Relaxed structures: PbWO4

Films of PbWO4 with (001) faces were cut to different thicknesses. Each has the bulk's composition, and bare surfaces. The in-plane lattice was held at the bulk's, and all atoms relaxed.

PbWO4 (I41/a), relaxed in LDA (Quantum ESPRESSO):
{"group": "I4_1/a", "origin": 2, "cell": {"a": 5.401, "c": 11.63}, "sites": [["O", "16f", 0.1525, 0.4803, 0.7104], ["Pb", "4a", 0, 0.25, 0.125], ["W", "4b", 0, 0.25, 0.625]]}

The (001) surface of PbWO4 (I41/a), 5.8 Å film, relaxed in LDA (Quantum ESPRESSO):
12
Lattice="5.4011 0 0 0 5.4011 0 0 0 17.8758" pbc="T T F"
O 3.403 1.511 6.823
O 1.998 3.89 6.823
Pb 0 0 7.182
W 2.701 2.701 7.92
O 1.126 1.643 8.385
O 4.275 3.758 8.385
O 3.826 1.643 9.491
O 1.575 3.758 9.491
W 0 2.701 9.956
Pb 2.701 0 10.693
O 0.702 1.511 11.053
O 4.699 3.89 11.053

The (001) surface of PbWO4 (I41/a), 8.7 Å film, relaxed in LDA (Quantum ESPRESSO):
18
Lattice="5.4011 0 0 0 5.4011 0 0 0 20.7865" pbc="T T F"
O 3.826 1.831 6.615
O 1.575 3.57 6.615
Pb 0 0 7.548
W 2.701 2.701 7.646
O 1.751 1.418 8.548
O 3.65 3.983 8.548
O 4.552 1.466 9.397
O 0.849 3.935 9.397
Pb 2.701 0 10.393
W 0 2.701 10.393
O 1.234 1.852 11.39
O 4.167 3.549 11.39
O 4.119 0.95 12.239
O 1.282 4.451 12.239
W 0 0 13.141
Pb 2.701 2.701 13.238
O 0.87 1.125 14.171
O 4.531 4.276 14.171

The (001) surface of PbWO4 (I41/a), 11.6 Å film, relaxed in LDA (Quantum ESPRESSO):
24
Lattice="5.4011 0 0 0 5.4011 0 0 0 23.6972" pbc="T T F"
O 3.727 1.757 6.646
O 1.674 3.644 6.646
Pb 0 0 7.538
W 2.701 2.701 7.704
O 1.631 1.5 8.609
O 3.77 3.901 8.609
O 4.466 1.369 9.331
O 0.935 4.032 9.331
W 0 2.701 10.176
Pb 2.701 0 10.444
O 1.19 1.955 11.265
O 4.211 3.446 11.265
O 4.211 0.745 12.433
O 1.19 4.656 12.433
Pb 2.701 2.701 13.253
W 0 0 13.521
O 0.935 1.332 14.367
O 4.466 4.069 14.367
O 3.77 1.2 15.088
O 1.631 4.201 15.088
W 2.701 0 15.994
Pb 0 2.701 16.159
O 1.674 0.944 17.051
O 3.727 4.457 17.051
